CdHg2Se3 (F222)

CdHg2Se3 was built from CdHg2Te3 (F222; itself made from HgTe by substitution) by replacing Te by Se.

Method
r2SCAN: meta-GGA DFT (our DFT code), gave the structure
PBEsol: plane-wave DFT (our DFT code), relaxed for itself
PET-OMAD-S: machine-learned potential, relaxed for itself

Computing times, on virtual CPUs of a shared Intel Xeon server
Method | k-points | One run
r2SCAN (our DFT code) | 13×13×13 | 3.9 min on 6 CPUs
r2SCAN (VASP) | 13×13×13 | not given
PBEsol (our DFT code) | 13×13×13 | 5.6 min on 2 CPUs
r2SCAN (our DFT code, second run) | 13×13×13 | 4.6 min on 2 CPUs
HSE06 (our DFT code) | 11×11×11 | 4.5 min on 16 CPUs
PET-OMAD-S | n/a | under 1 s on 1 CPU
One run is the wall time to compute the 6-atom cell from scratch, at fixed geometry with those k-points, plus any analysis of its bands, orbitals and charges, which differs between methods.

A machine-learned potential finds that this structure, once disturbed, distorts and gains at least 17 meV per atom. The density of states is a broadened average over interpolated bands, and can be 20% or more from the value at the Fermi level itself. A review of the runs doubts the density of states from r2SCAN (our DFT code), PBEsol (our DFT code) and r2SCAN (our DFT code, second run), as the k-mesh, or the interpolation on it, may be too coarse.

Structure
The crystal is orthorhombic (F222). Its primitive cell in JSON:
{"lattice_angstrom": [[2.8221, 0.0, 0.0], [-1.411, -3.9638, 0.0], [-1.411, 0.0, -12.8266]], "species": ["Cd", "Se", "Se", "Se", "Hg", "Hg"], "fractional": [[0.75, 0.5, 0.5], [0.3212, 0.0, 0.6424], [0.6788, 0.0, 0.3576], [0.0, 0.0, 0.0], [0.0828, 0.5, 0.1656], [0.4172, 0.5, 0.8344]]}

Properties
Property | r2SCAN | PBEsol | PET-OMAD-S
Formation energy (eV/atom) | −0.080 | −0.071 | −0.059
Volume per atom (Å³) | 23.91 | 22.64 | 22.24
Density of states at E_F (states/eV per atom) | 0.27 | 0.28 | n/a

It has no band gap in r2SCAN, and the states at the Fermi level are mainly Se p and Hg s. It has none in HSE06 either. With 16×16×16 k-points in place of 13×13×13, r2SCAN gives a density of states at E_F of 0.32 states/eV per atom. The force field Stillinger-Weber has no result, as it relaxes the crystal to another structure.

Stability
At 0 K, PET-OMAD-S finds a vibration that is very soft or unstable.